BaTmMn2O6 (Pmn21)

The starting structure is that of SrPrMn2O6 (Pmn21), with Pr replaced by Tm, and Sr replaced by Ba.

VASP relaxed the atoms and the lattice in PBE+U, with PBE PAW potentials (O, Mn_pv, Ba_sv_GW, Tm_3), a 520 eV cutoff, Gaussian smearing of 0.05 eV, U = 3.9 eV on Mn d and 3×4×4 k-points along the computed cell's own vectors. r2SCAN was run once at that geometry, with no U, from the same starting spins. The spins are collinear and spin–orbit coupling is left out, so no moment has an orbital part. An atom's moment is the part within a sphere round it, so the atoms' moments needn't add up to the cell's. In a test, such moments on V to Ni lay typically 0.2 to 0.4 μB from measured ordered moments. In a test, a search of spin orders like the one below ended with antiparallel spins for three in four known antiferromagnets, and with parallel ones for seven in eight ferromagnets.

Computing times, on virtual CPUs of a shared Intel Xeon server
Method | k-points | Work | Runs | Total CPU time
PBE+U (VASP) | 3×4×4 | 1 cell of 20 atoms, relaxed | 6 | 2.3 h
r2SCAN (VASP) | 3×4×4 | 1 cell of 20 atoms, fixed geometry | 1 | 48 min
A total includes any relaxation, mostly from another method's geometry, and further runs for band edges, spin states, other properties or references, whose cells and meshes can differ.

The 4f electrons of Tm are frozen in the core, as in Tm³⁺, so no computed moment includes theirs. By Hund's rules the free ion has 7 μB, from spin and orbit together, and a crystal's field can lower that. In a metal, r2SCAN tends to overstate moments. The PBE+U formation energy is against the pure elements, each relaxed by the same method but with no U on Mn. It includes the fitted corrections of Wang et al. (2021) that the Materials Project uses: −0.687 eV for each O and −1.668 eV for each Mn. In a test on known compounds, such values lay typically 0.05 eV per atom from measured enthalpies, and over 0.18 in one case of ten. It doesn't show whether the crystal is stable against other compounds.

The crystal is orthorhombic, Pmn21 (No. 31), with a = 7.744 Å, b = 5.648 Å, c = 5.520 Å. These and the sites are of the conventional cell, and the computed one has 20 atoms.

Element | Site | Position | Spin moment in PBE+U, without the 4f electrons of Tm (μB) | Spin moment in r2SCAN, without the 4f electrons of Tm (μB)
O | 2a | 0, 0.2432, 0.1133 | −0.10 | −0.03
O | 2a | 0, 0.7067, 0.4612 | −0.09 | −0.01
O | 4b | 0.1982, 0.0420, 0.6983 | −0.09 | −0.01
O | 4b | 0.2863, 0.5062, 0.2505 | −0.09 | −0.02
Mn | 4b | 0.2495, 0.2439, 0.0013 | 3.70 | 3.45
Ba | 2a | 0, 0.7624, 0.0002 | 0.00 | 0.00
Tm | 2a | 0, 0.3041, 0.5251 | 0.03 | 0.04

Net spin moment of the 20-atom cell, without the 4f electrons of Tm: PBE+U gives 14.00 μB, r2SCAN gives 14.00 μB
Formation energy: PBE+U gives −2.690 eV/atom
Volume: PBE+U gives 12.07 Å³ per atom

In PBE+U the state given has parallel spins, and no gap or one of under 0.1 eV. Its spins started with sizes of 5 μB on Mn. The crystal was first relaxed from a start with parallel spins, and two other patterns of signs were then tried at that geometry. The first state is the one given. The nearest other had antiparallel spins that cancel, and lay 59 meV per atom of Mn above it. An order that wasn't tried may lie lower. The relaxation kept the symmetry of the atoms and their starting spins. Any distortions of under 0.02 Å were then averaged out.